Relaxed structures from a DFT study of C on O's site in ZrO2 (Pca21)

They can include metastable forms and reference structures, such as a clean host or a free molecule. Learned potentials proposed many of the starting structures, and made any amorphous part.

A periodic cell (CO63Zr32, charge -2), relaxed in r2SCAN:
96
Lattice="10.5722 0 0 5.2861 -10.1442 0 5.2861 0 -10.1948" pbc="T T T"
Zr 15.992 -8.95 -10.191
Zr 10.716 -3.862 -10.178
Zr 15.96 -3.932 -10.18
Zr 13.171 -6.506 -9.895
O 14.622 -9.973 -8.932
O 19.934 -9.946 -8.93
O 17.3 -5.261 -8.898
O 12.03 -5.073 -8.9
O 9.358 -4.876 -8.917
O 14.644 -4.926 -8.863
O 6.685 -0.272 -8.913
O 11.997 -0.175 -8.924
C 11.597 -7.711 -8.663
O 16.642 -7.939 -8.398
O 8.682 -7.273 -8.404
O 8.639 -2.2 -8.376
O 13.933 -2.171 -8.372
O 14.14 -7.354 -8.278
O 5.969 -2.915 -8.34
O 11.291 -2.819 -8.348
Zr 18.37 -8.959 -7.676
Zr 10.471 -6.259 -7.683
Zr 5.137 -1.177 -7.664
Zr 12.984 -8.966 -7.649
Zr 15.759 -6.247 -7.624
Zr 7.776 -3.878 -7.641
Zr 13.091 -3.844 -7.608
Zr 10.403 -1.16 -7.642
O 9.164 -9.955 -6.374
O 6.497 -0.176 -6.355
O 11.823 -0.192 -6.39
O 14.468 -9.968 -6.341
O 11.819 -5.251 -6.35
O 6.536 -5.242 -6.332
O 14.462 -4.867 -6.337
O 9.139 -4.832 -6.324
O 7.235 -7.943 -5.866
O 9.882 -7.256 -5.861
O 12.527 -7.966 -5.767
O 15.185 -7.236 -5.788
O 12.507 -2.882 -5.786
O 7.214 -2.848 -5.828
O 4.573 -2.201 -5.828
O 9.879 -2.193 -5.807
Zr 16.021 -8.967 -5.132
Zr 10.738 -8.932 -5.089
Zr 8.113 -6.253 -5.107
Zr 13.394 -6.245 -5.091
Zr 5.465 -3.88 -5.075
Zr 10.731 -3.907 -5.08
Zr 8.114 -1.18 -5.08
Zr 13.393 -1.183 -5.112
O 11.992 -0.21 -3.85
O 9.374 -9.99 -3.841
O 14.657 -9.964 -3.811
O 6.747 -5.26 -3.794
O 12.011 -5.257 -3.799
O 9.371 -4.916 -3.788
O 14.666 -4.893 -3.795
O 6.731 -0.179 -3.808
O 5.989 -7.955 -3.368
O 8.667 -7.315 -3.358
O 11.259 -7.954 -3.251
O 13.911 -7.265 -3.298
O 5.992 -2.873 -3.275
O 11.267 -2.891 -3.251
O 3.342 -2.201 -3.271
O 8.636 -2.224 -3.275
Zr 7.757 -8.985 -2.618
Zr 13.053 -8.942 -2.545
Zr 5.141 -6.285 -2.543
Zr 10.349 -6.275 -2.476
Zr 7.78 -3.929 -2.483
Zr 13.04 -3.893 -2.534
Zr 5.129 -1.186 -2.55
Zr 10.393 -1.194 -2.534
O 9.114 -9.961 -1.291
O 14.369 -10.016 -1.301
O 3.817 -4.891 -1.256
O 1.228 -0.209 -1.289
O 6.46 -0.17 -1.264
O 11.756 -5.276 -1.244
O 6.409 -5.217 -1.245
O 9.117 -4.892 -1.232
O 7.138 -7.88 -1.009
O 4.474 -7.321 -0.844
O 12.455 -7.937 -0.743
O 9.765 -7.303 -0.7
O 1.909 -2.901 -0.707
O 7.19 -2.839 -0.737
O 4.553 -2.186 -0.74
O 9.851 -2.209 -0.711
Zr 5.507 -8.905 -0.002
Zr 13.379 -6.265 -0.003
Zr 2.783 -1.193 -0.023
Zr 8.075 -1.168 -0.006

A periodic cell (CO63Zr32), relaxed in r2SCAN:
96
Lattice="10.5722 0 0 5.2861 -10.1442 0 5.2861 0 -10.1948" pbc="T T T"
Zr 16.001 -3.919 -10.169
Zr 10.862 -8.863 -10.131
O 14.615 -9.932 -8.907
O 19.946 -9.936 -8.918
O 17.338 -5.278 -8.887
O 12.026 -5.063 -8.943
O 14.66 -5.041 -8.899
O 9.352 -4.842 -8.919
O 6.666 -0.297 -8.905
O 11.999 -0.159 -8.919
C 11.794 -7.655 -8.523
O 16.497 -7.933 -8.373
O 8.767 -7.315 -8.427
O 13.283 -7.315 -8.399
O 11.28 -2.826 -8.357
O 8.621 -2.152 -8.351
O 13.931 -2.212 -8.399
O 5.959 -2.952 -8.321
Zr 18.353 -8.964 -7.667
Zr 10.419 -6.191 -7.656
Zr 5.091 -1.207 -7.669
Zr 13.033 -9.202 -7.576
Zr 15.788 -6.206 -7.585
Zr 7.787 -3.856 -7.639
Zr 13.075 -3.874 -7.618
Zr 10.427 -1.177 -7.637
O 9.141 -9.958 -6.382
O 11.816 -5.266 -6.357
O 6.518 -5.246 -6.35
O 14.458 -4.89 -6.36
O 11.816 -0.185 -6.374
O 14.477 -10.018 -6.301
O 9.14 -4.852 -6.331
O 6.482 -0.242 -6.347
O 7.212 -7.918 -5.888
O 15.115 -7.3 -5.907
O 9.877 -7.257 -5.843
O 7.224 -2.885 -5.794
O 12.51 -2.889 -5.805
O 4.557 -2.203 -5.83
O 9.882 -2.216 -5.813
O 12.551 -8.047 -5.701
Zr 16.024 -8.972 -5.115
Zr 10.745 -8.938 -5.093
Zr 8.115 -6.26 -5.085
Zr 13.371 -6.289 -5.105
Zr 5.443 -3.869 -5.077
Zr 10.741 -3.898 -5.069
Zr 13.385 -1.189 -5.097
Zr 8.117 -1.227 -5.037
O 9.368 -9.977 -3.835
O 14.667 -9.96 -3.795
O 6.727 -5.252 -3.817
O 12.005 -5.278 -3.802
O 9.37 -4.902 -3.791
O 14.646 -4.9 -3.822
O 6.726 -0.197 -3.798
O 11.996 -0.202 -3.828
O 6.013 -7.931 -3.374
O 8.667 -7.283 -3.317
O 13.931 -7.27 -3.291
O 5.993 -2.873 -3.276
O 11.283 -2.886 -3.251
O 3.354 -2.197 -3.262
O 8.662 -2.209 -3.261
O 11.261 -7.967 -3.236
Zr 7.772 -8.974 -2.602
Zr 5.122 -6.277 -2.57
Zr 13.069 -8.964 -2.544
Zr 10.405 -6.27 -2.511
Zr 7.769 -3.89 -2.546
Zr 13.046 -3.894 -2.548
Zr 5.135 -1.169 -2.55
Zr 10.42 -1.174 -2.507
O 14.386 -10.015 -1.295
O 9.143 -9.944 -1.284
O 6.469 -5.241 -1.273
O 3.858 -4.876 -1.271
O 9.117 -4.867 -1.251
O 1.232 -0.163 -1.26
O 6.483 -0.171 -1.264
O 11.779 -5.262 -1.246
O 7.217 -7.911 -0.924
O 4.542 -7.297 -0.807
O 7.2 -2.844 -0.761
O 12.483 -7.936 -0.718
O 9.806 -7.253 -0.679
O 1.925 -2.892 -0.702
O 4.567 -2.159 -0.714
O 9.875 -2.209 -0.694
Zr 10.718 -8.939 -0.021
Zr 13.403 -6.253 -0.023
Zr 7.966 -6.242 -0.033
Zr 5.447 -3.847 -0.002
Zr 2.803 -1.192 -0.033
Zr 8.091 -1.165 -0.018

A periodic cell (CO63Zr32, charge +2), relaxed in r2SCAN:
96
Lattice="10.5722 0 0 5.2861 -10.1442 0 5.2861 0 -10.1948" pbc="T T T"
Zr 8.07 -1.179 -10.177
O 9.243 -4.735 -8.982
O 11.946 -10.128 -8.947
O 14.665 -9.96 -8.92
O 19.932 -9.904 -8.949
O 11.934 -5.296 -8.946
O 17.246 -5.25 -8.917
O 14.601 -4.896 -8.932
O 12.015 -0.172 -8.918
O 16.606 -7.916 -8.402
O 13.85 -7.297 -8.389
O 8.779 -7.248 -8.412
O 11.266 -2.899 -8.4
O 5.989 -2.822 -8.396
O 13.927 -2.163 -8.378
O 8.585 -2.099 -8.313
Zr 18.357 -8.93 -7.666
Zr 15.675 -6.249 -7.663
Zr 10.334 -5.987 -7.675
Zr 13.049 -3.87 -7.682
Zr 7.705 -3.838 -7.667
Zr 10.448 -1.183 -7.66
Zr 5.115 -1.127 -7.657
Zr 13.132 -9.041 -7.626
C 11.21 -7.894 -6.801
O 9.144 -9.979 -6.381
O 14.475 -9.941 -6.366
O 6.467 -5.258 -6.381
O 11.806 -5.198 -6.369
O 9.127 -4.898 -6.375
O 14.442 -4.839 -6.385
O 6.64 -0.371 -6.352
O 11.8 -0.147 -6.38
O 10.134 -7.342 -6.022
O 12.419 -7.857 -5.899
O 15.11 -7.271 -5.854
O 12.514 -2.861 -5.861
O 7.28 -7.915 -5.847
O 7.258 -2.961 -5.767
O 4.605 -2.155 -5.822
O 9.896 -2.193 -5.838
Zr 10.778 -9.189 -5.075
Zr 16.034 -8.948 -5.098
Zr 8.019 -6.201 -5.064
Zr 13.425 -6.143 -5.092
Zr 10.755 -3.869 -5.077
Zr 5.444 -3.849 -5.105
Zr 8.144 -1.234 -5.11
Zr 13.363 -1.191 -5.107
O 9.335 -10.003 -3.804
O 14.652 -9.97 -3.843
O 6.71 -5.269 -3.831
O 12.015 -5.256 -3.814
O 9.37 -4.92 -3.841
O 14.653 -4.89 -3.832
O 6.729 -0.246 -3.806
O 12.006 -0.175 -3.833
O 8.66 -7.292 -3.352
O 6.014 -7.956 -3.273
O 11.292 -7.98 -3.329
O 13.938 -7.283 -3.336
O 11.302 -2.884 -3.293
O 3.356 -2.218 -3.288
O 8.662 -2.225 -3.279
O 5.988 -2.912 -3.237
Zr 7.786 -8.969 -2.56
Zr 13.031 -8.946 -2.579
Zr 5.115 -6.273 -2.556
Zr 10.427 -6.287 -2.569
Zr 7.777 -3.898 -2.553
Zr 10.408 -1.207 -2.592
Zr 13.057 -3.882 -2.532
Zr 5.109 -1.218 -2.526
O 9.122 -9.968 -1.258
O 14.425 -9.971 -1.314
O 6.507 -5.272 -1.297
O 11.773 -5.258 -1.273
O 3.857 -4.918 -1.296
O 9.147 -4.896 -1.289
O 1.209 -0.222 -1.308
O 6.494 -0.189 -1.267
O 12.493 -7.938 -0.764
O 9.824 -7.292 -0.77
O 7.151 -7.967 -0.69
O 4.561 -7.273 -0.737
O 1.925 -2.882 -0.715
O 7.21 -2.885 -0.731
O 4.535 -2.19 -0.712
O 9.853 -2.182 -0.739
Zr 5.366 -9.044 -0.168
Zr 5.442 -3.887 -0.06
Zr 10.737 -8.964 -0.016
Zr 8.08 -6.272 -0.032
Zr 13.35 -6.24 -0.011
Zr 10.71 -3.888 -0.019
Zr 8.076 -1.194 -0.011

A periodic cell (CO63Zr32, charge +4), relaxed in r2SCAN:
96
Lattice="10.5722 0 0 5.2861 -10.1442 0 5.2861 0 -10.1948" pbc="T T T"
Zr 8.037 -1.193 -10.171
O 11.907 -5.307 -8.981
O 9.21 -4.692 -9.013
O 11.961 -10.067 -8.941
O 14.703 -9.977 -8.921
O 19.943 -9.91 -8.919
O 17.242 -5.243 -8.916
O 14.593 -4.902 -8.94
O 12.015 -0.185 -8.916
O 16.616 -7.907 -8.423
O 8.82 -7.256 -8.404
O 13.862 -7.292 -8.405
O 11.259 -2.939 -8.4
O 5.991 -2.793 -8.425
O 13.921 -2.17 -8.362
O 8.567 -2.067 -8.285
Zr 10.274 -5.932 -7.791
Zr 13.278 -9.07 -7.703
Zr 18.338 -8.948 -7.665
Zr 15.691 -6.239 -7.666
Zr 13.052 -3.891 -7.698
Zr 7.681 -3.815 -7.671
Zr 10.469 -1.225 -7.655
Zr 5.109 -1.136 -7.636
C 11.44 -7.485 -6.636
O 14.491 -9.959 -6.358
O 11.808 -5.269 -6.394
O 6.46 -5.223 -6.379
O 9.132 -4.948 -6.396
O 14.459 -4.816 -6.382
O 6.561 -0.158 -6.376
O 11.806 -0.16 -6.377
O 9.14 -9.924 -6.325
O 10.295 -7.407 -5.994
O 7.271 -7.898 -5.875
O 12.44 -7.914 -5.901
O 15.097 -7.28 -5.868
O 12.506 -2.899 -5.87
O 7.214 -2.896 -5.804
O 9.88 -2.216 -5.841
O 4.603 -2.11 -5.806
Zr 16.052 -8.949 -5.089
Zr 7.971 -6.191 -5.055
Zr 13.494 -6.11 -5.05
Zr 10.748 -3.889 -5.086
Zr 5.434 -3.827 -5.101
Zr 8.136 -1.218 -5.125
Zr 13.332 -1.225 -5.097
Zr 10.68 -9.267 -4.895
O 9.351 -4.933 -3.857
O 14.645 -9.963 -3.843
O 6.698 -5.252 -3.831
O 12.002 -5.28 -3.825
O 14.654 -4.896 -3.831
O 6.714 -0.272 -3.805
O 12.009 -0.17 -3.824
O 9.32 -10.08 -3.723
O 8.698 -7.356 -3.431
O 11.297 -8.012 -3.321
O 6.027 -7.944 -3.283
O 13.945 -7.288 -3.331
O 11.287 -2.895 -3.316
O 3.35 -2.259 -3.297
O 8.65 -2.216 -3.32
O 5.98 -2.93 -3.226
Zr 13.054 -8.961 -2.568
Zr 10.413 -6.288 -2.581
Zr 7.79 -3.885 -2.56
Zr 10.402 -1.217 -2.598
Zr 7.773 -8.967 -2.521
Zr 5.123 -6.28 -2.537
Zr 13.034 -3.894 -2.529
Zr 5.102 -1.286 -2.451
O 14.423 -9.977 -1.301
O 6.526 -5.274 -1.312
O 11.763 -5.276 -1.276
O 3.853 -4.925 -1.305
O 9.152 -4.907 -1.307
O 1.192 -0.231 -1.299
O 6.497 -0.192 -1.271
O 9.104 -9.984 -1.225
O 12.498 -7.944 -0.773
O 9.802 -7.316 -0.812
O 9.828 -2.203 -0.765
O 7.138 -7.962 -0.706
O 4.56 -7.264 -0.72
O 1.907 -2.888 -0.731
O 7.191 -2.871 -0.747
O 4.508 -2.203 -0.678
Zr 5.356 -9.045 -0.165
Zr 8.086 -6.271 -0.055
Zr 5.455 -3.896 -0.091
Zr 10.749 -8.966 -0.036
Zr 13.323 -6.241 -0.033
Zr 10.7 -3.891 -0.031
Zr 8.08 -1.198 0

A periodic cell (CO63Zr32, charge -1, atomic moments summing to 0.6 μB), relaxed in r2SCAN:
96
Lattice="10.5722 0 0 5.2861 -10.1442 0 5.2861 0 -10.1948" pbc="T T T"
Zr 13.355 -6.265 -10.178
Zr 16.011 -3.898 -10.19
O 14.648 -9.978 -8.942
O 19.92 -9.942 -8.936
O 17.265 -5.267 -8.92
O 11.998 -5.234 -8.903
O 14.633 -4.886 -8.908
O 9.323 -4.846 -8.937
O 6.717 -0.298 -8.945
O 12.002 -0.182 -8.93
O 16.542 -7.971 -8.359
O 13.901 -7.261 -8.355
O 11.289 -2.877 -8.373
O 8.648 -2.195 -8.365
O 13.93 -2.179 -8.373
C 11.225 -8.007 -8.28
O 8.574 -7.212 -8.342
O 5.976 -2.908 -8.349
Zr 13.049 -9.007 -7.663
Zr 18.351 -8.95 -7.666
Zr 7.753 -3.884 -7.654
Zr 5.143 -1.159 -7.676
Zr 10.418 -1.182 -7.654
Zr 15.692 -6.257 -7.648
Zr 10.392 -6.185 -7.627
Zr 13.063 -3.876 -7.638
O 14.48 -9.983 -6.353
O 9.171 -9.943 -6.393
O 6.494 -5.263 -6.366
O 14.436 -4.883 -6.367
O 6.541 -0.231 -6.369
O 11.817 -0.189 -6.387
O 11.801 -5.245 -6.343
O 9.108 -4.848 -6.333
O 7.238 -7.964 -5.816
O 15.173 -7.251 -5.813
O 7.222 -2.885 -5.812
O 12.512 -2.875 -5.814
O 4.581 -2.185 -5.831
O 9.879 -2.198 -5.82
O 12.59 -8.015 -5.694
O 9.872 -7.203 -5.735
Zr 10.768 -8.929 -5.157
Zr 16.027 -8.969 -5.118
Zr 8.085 -6.254 -5.087
Zr 13.384 -6.261 -5.091
Zr 5.45 -3.881 -5.106
Zr 10.734 -3.888 -5.08
Zr 8.105 -1.186 -5.101
Zr 13.396 -1.171 -5.123
O 9.364 -9.943 -3.852
O 14.647 -9.953 -3.82
O 12.004 -5.261 -3.805
O 6.714 -5.249 -3.811
O 9.359 -4.881 -3.795
O 14.646 -4.881 -3.821
O 6.714 -0.191 -3.825
O 11.998 -0.193 -3.847
O 5.996 -7.959 -3.285
O 11.265 -7.965 -3.25
O 13.922 -7.248 -3.257
O 5.997 -2.878 -3.274
O 11.283 -2.884 -3.26
O 3.352 -2.179 -3.278
O 8.643 -2.199 -3.275
O 8.622 -7.247 -3.242
Zr 7.773 -8.975 -2.582
Zr 13.052 -8.959 -2.566
Zr 5.12 -6.261 -2.555
Zr 13.057 -3.884 -2.551
Zr 5.132 -1.165 -2.58
Zr 10.411 -1.176 -2.551
Zr 10.405 -6.267 -2.542
Zr 7.768 -3.89 -2.544
O 14.408 -9.989 -1.297
O 9.158 -9.95 -1.294
O 6.492 -5.263 -1.258
O 11.784 -5.262 -1.267
O 3.859 -4.881 -1.278
O 9.129 -4.893 -1.251
O 1.249 -0.208 -1.306
O 6.498 -0.19 -1.28
O 7.23 -7.954 -0.758
O 4.547 -7.269 -0.771
O 12.504 -7.96 -0.717
O 9.862 -7.254 -0.699
O 1.939 -2.902 -0.713
O 7.223 -2.881 -0.726
O 4.587 -2.193 -0.746
O 9.87 -2.195 -0.724
Zr 10.734 -8.963 -0.013
Zr 5.476 -8.938 -0.024
Zr 13.377 -6.254 -0.005
Zr 5.442 -3.883 -0.005
Zr 2.818 -1.192 -0.027
Zr 8.09 -1.178 -0.011

A periodic cell (CO63Zr32, charge +1, atomic moments summing to 0.7 μB), relaxed in r2SCAN:
96
Lattice="10.5722 0 0 5.2861 -10.1442 0 5.2861 0 -10.1948" pbc="T T T"
Zr 16.003 -3.909 -10.165
O 12.019 -5.095 -8.952
O 14.641 -9.933 -8.89
O 19.946 -9.929 -8.901
O 17.344 -5.255 -8.888
O 14.656 -5.079 -8.903
O 9.345 -4.824 -8.919
O 6.663 -0.266 -8.925
O 12.014 -0.155 -8.911
C 11.805 -7.673 -8.471
O 13.174 -7.383 -8.46
O 16.51 -7.917 -8.39
O 8.75 -7.301 -8.425
O 11.285 -2.836 -8.366
O 13.936 -2.22 -8.408
O 5.963 -2.939 -8.323
O 8.616 -2.129 -8.336
Zr 10.368 -6.159 -7.657
Zr 5.09 -1.204 -7.659
Zr 13.067 -9.267 -7.551
Zr 18.346 -8.954 -7.649
Zr 15.83 -6.191 -7.568
Zr 13.076 -3.883 -7.622
Zr 7.786 -3.837 -7.633
Zr 10.447 -1.188 -7.624
O 9.14 -9.959 -6.374
O 11.81 -5.278 -6.372
O 14.456 -4.902 -6.364
O 11.811 -0.173 -6.361
O 14.482 -10.036 -6.268
O 6.531 -5.229 -6.34
O 9.148 -4.864 -6.346
O 6.488 -0.264 -6.342
O 7.196 -7.905 -5.881
O 9.865 -7.264 -5.862
O 15.1 -7.318 -5.94
O 12.534 -8.038 -5.757
O 7.23 -2.893 -5.784
O 12.511 -2.886 -5.822
O 4.557 -2.203 -5.835
O 9.882 -2.229 -5.81
Zr 16.023 -8.967 -5.094
Zr 10.743 -8.944 -5.099
Zr 8.116 -6.259 -5.078
Zr 13.369 -6.292 -5.11
Zr 5.438 -3.864 -5.072
Zr 10.753 -3.905 -5.077
Zr 13.383 -1.187 -5.09
Zr 8.117 -1.24 -5.017
O 9.37 -9.968 -3.826
O 14.671 -9.967 -3.772
O 6.721 -5.254 -3.818
O 12.012 -5.277 -3.804
O 9.374 -4.899 -3.8
O 14.644 -4.9 -3.822
O 6.729 -0.185 -3.8
O 12.009 -0.189 -3.819
O 11.276 -7.955 -3.26
O 6.018 -7.931 -3.347
O 8.661 -7.271 -3.295
O 13.945 -7.281 -3.314
O 6.002 -2.864 -3.277
O 11.297 -2.884 -3.268
O 3.366 -2.198 -3.266
O 8.668 -2.203 -3.239
Zr 7.777 -8.962 -2.575
Zr 13.067 -8.958 -2.551
Zr 5.12 -6.269 -2.574
Zr 7.766 -3.889 -2.56
Zr 10.416 -6.265 -2.519
Zr 13.054 -3.891 -2.548
Zr 5.137 -1.163 -2.548
Zr 10.436 -1.192 -2.523
O 14.434 -9.961 -1.253
O 9.144 -9.946 -1.271
O 6.481 -5.239 -1.287
O 3.862 -4.88 -1.271
O 9.13 -4.854 -1.263
O 1.223 -0.169 -1.268
O 6.506 -0.172 -1.264
O 11.777 -5.254 -1.244
O 7.174 -7.933 -0.844
O 4.541 -7.289 -0.795
O 7.208 -2.851 -0.756
O 12.476 -7.922 -0.74
O 9.788 -7.262 -0.688
O 1.923 -2.885 -0.704
O 4.569 -2.16 -0.714
O 9.878 -2.192 -0.694
Zr 7.977 -6.204 -0.086
Zr 5.46 -8.948 -0.023
Zr 10.728 -8.941 -0.017
Zr 13.389 -6.244 -0.02
Zr 5.453 -3.845 -0.007
Zr 2.808 -1.19 -0.023
Zr 8.091 -1.174 -0.012

A periodic cell (CO63Zr32, charge +3, atomic moments summing to 0.7 μB), relaxed in r2SCAN:
96
Lattice="10.5722 0 0 5.2861 -10.1442 0 5.2861 0 -10.1948" pbc="T T T"
Zr 8.056 -1.19 -10.171
O 11.919 -5.306 -8.955
O 9.236 -4.722 -8.983
O 11.955 -10.119 -8.933
O 14.684 -9.967 -8.915
O 19.939 -9.909 -8.924
O 17.246 -5.249 -8.911
O 14.596 -4.897 -8.931
O 12.016 -0.176 -8.911
O 16.613 -7.909 -8.41
O 8.803 -7.254 -8.409
O 13.858 -7.297 -8.399
O 11.262 -2.915 -8.399
O 5.987 -2.817 -8.405
O 13.921 -2.166 -8.365
O 8.574 -2.084 -8.295
Zr 13.203 -9.054 -7.667
Zr 18.352 -8.932 -7.661
Zr 15.682 -6.245 -7.659
Zr 10.311 -5.964 -7.719
Zr 13.046 -3.877 -7.679
Zr 7.694 -3.827 -7.663
Zr 10.46 -1.203 -7.651
Zr 5.109 -1.145 -7.645
C 11.335 -7.741 -6.773
O 14.481 -9.95 -6.359
O 6.462 -5.243 -6.373
O 11.794 -5.203 -6.374
O 9.126 -4.92 -6.383
O 14.441 -4.832 -6.377
O 6.592 -0.258 -6.351
O 11.806 -0.15 -6.373
O 9.155 -9.946 -6.348
O 10.219 -7.382 -6.018
O 7.281 -7.906 -5.858
O 12.428 -7.877 -5.926
O 15.107 -7.277 -5.858
O 12.509 -2.864 -5.859
O 7.235 -2.925 -5.783
O 9.886 -2.201 -5.835
O 4.603 -2.136 -5.812
Zr 16.044 -8.947 -5.089
Zr 8.005 -6.198 -5.058
Zr 13.439 -6.136 -5.079
Zr 10.75 -3.873 -5.076
Zr 5.437 -3.842 -5.1
Zr 8.137 -1.226 -5.114
Zr 13.351 -1.203 -5.098
Zr 10.718 -9.22 -4.975
O 9.341 -10.037 -3.76
O 14.65 -9.965 -3.837
O 6.705 -5.263 -3.827
O 12.008 -5.264 -3.813
O 9.36 -4.922 -3.842
O 14.644 -4.895 -3.831
O 6.718 -0.251 -3.803
O 12.013 -0.169 -3.819
O 8.683 -7.326 -3.39
O 11.295 -7.994 -3.33
O 6.022 -7.945 -3.275
O 13.936 -7.287 -3.337
O 11.296 -2.886 -3.295
O 3.352 -2.235 -3.286
O 8.655 -2.218 -3.296
O 5.983 -2.922 -3.231
Zr 13.046 -8.953 -2.569
Zr 10.421 -6.285 -2.573
Zr 7.783 -3.889 -2.551
Zr 10.405 -1.211 -2.587
Zr 7.778 -8.963 -2.53
Zr 5.113 -6.275 -2.546
Zr 13.046 -3.886 -2.524
Zr 5.108 -1.256 -2.481
O 14.426 -9.97 -1.297
O 6.516 -5.276 -1.299
O 11.77 -5.27 -1.269
O 3.857 -4.92 -1.293
O 9.151 -4.901 -1.293
O 1.199 -0.223 -1.293
O 6.496 -0.191 -1.263
O 9.115 -9.978 -1.238
O 12.496 -7.94 -0.767
O 9.813 -7.306 -0.792
O 7.148 -7.966 -0.686
O 4.559 -7.272 -0.732
O 1.919 -2.887 -0.714
O 7.203 -2.88 -0.734
O 4.525 -2.199 -0.693
O 9.842 -2.191 -0.745
Zr 5.365 -9.039 -0.15
Zr 5.45 -3.893 -0.069
Zr 10.745 -8.962 -0.021
Zr 8.087 -6.27 -0.038
Zr 13.34 -6.243 -0.016
Zr 10.707 -3.891 -0.023
Zr 8.078 -1.197 -0.001

A periodic cell (CO63Zr32, charge -2), relaxed in r2SCAN:
96
Lattice="10.5722 0 0 5.2861 -10.1442 0 5.2861 0 -10.1948" pbc="T T T"
Zr 10.734 -8.954 -10.178
Zr 16.019 -8.961 -10.189
Zr 18.669 -6.261 -10.186
Zr 16.012 -3.891 -10.178
Zr 8.096 -1.179 -10.186
Zr 13.377 -1.212 -10.163
O 11.985 -5.251 -9.012
O 14.657 -9.974 -8.909
O 19.94 -9.945 -8.911
O 17.289 -5.258 -8.91
O 14.641 -4.917 -8.93
O 9.353 -4.849 -8.925
O 6.72 -0.188 -8.912
O 12.018 -0.16 -8.916
O 11.306 -2.837 -8.465
O 11.29 -7.965 -8.361
O 16.558 -7.951 -8.375
O 8.601 -7.264 -8.39
O 13.926 -7.28 -8.399
O 5.995 -2.897 -8.352
O 8.633 -2.185 -8.37
O 13.942 -2.172 -8.37
Zr 15.701 -6.25 -7.652
Zr 7.787 -3.9 -7.652
Zr 13.048 -8.95 -7.63
Zr 18.348 -8.943 -7.648
Zr 10.458 -6.205 -7.629
Zr 12.997 -3.976 -7.604
Zr 5.105 -1.201 -7.646
Zr 10.429 -1.208 -7.638
O 9.138 -9.962 -6.371
O 14.433 -9.961 -6.366
O 6.523 -5.279 -6.377
C 11.836 -5.278 -6.359
O 9.111 -4.905 -6.366
O 14.526 -4.83 -6.379
O 6.506 -0.214 -6.37
O 11.769 -0.153 -6.371
O 15.131 -7.265 -5.857
O 12.47 -2.769 -5.866
O 9.84 -2.204 -5.864
O 7.197 -7.953 -5.82
O 12.531 -8.028 -5.766
O 9.821 -7.32 -5.817
O 7.219 -2.894 -5.818
O 4.59 -2.166 -5.793
Zr 10.748 -8.967 -5.106
Zr 15.998 -8.947 -5.111
Zr 8.099 -6.269 -5.108
Zr 13.344 -6.2 -5.14
Zr 5.454 -3.896 -5.12
Zr 10.774 -3.936 -5.117
Zr 8.103 -1.194 -5.114
Zr 13.373 -1.168 -5.102
O 14.641 -9.962 -3.819
O 9.359 -9.942 -3.805
O 6.698 -5.265 -3.845
O 9.35 -4.909 -3.821
O 14.628 -4.872 -3.824
O 6.715 -0.208 -3.81
O 11.993 -0.178 -3.819
O 12.005 -5.258 -3.735
O 5.992 -7.951 -3.279
O 11.272 -7.962 -3.262
O 5.994 -2.888 -3.271
O 3.352 -2.179 -3.269
O 8.651 -2.201 -3.287
O 8.628 -7.26 -3.25
O 13.922 -7.274 -3.221
O 11.308 -2.863 -3.233
Zr 7.765 -8.96 -2.553
Zr 5.099 -6.258 -2.572
Zr 10.422 -6.25 -2.551
Zr 7.767 -3.903 -2.584
Zr 5.127 -1.183 -2.558
Zr 13.049 -8.964 -2.548
Zr 13.052 -3.873 -2.53
Zr 10.408 -1.187 -2.549
O 9.138 -9.953 -1.263
O 14.417 -9.968 -1.259
O 6.506 -5.262 -1.32
O 3.861 -4.893 -1.272
O 9.143 -4.879 -1.278
O 1.21 -0.187 -1.265
O 6.484 -0.185 -1.26
O 11.778 -5.254 -1.234
O 7.228 -2.877 -0.77
O 7.223 -7.961 -0.727
O 12.505 -7.952 -0.722
O 4.592 -7.257 -0.712
O 9.871 -7.264 -0.731
O 1.94 -2.886 -0.689
O 4.568 -2.192 -0.745
O 9.874 -2.191 -0.72
Zr 8.094 -6.257 -0.021
Zr 5.458 -3.894 -0.034
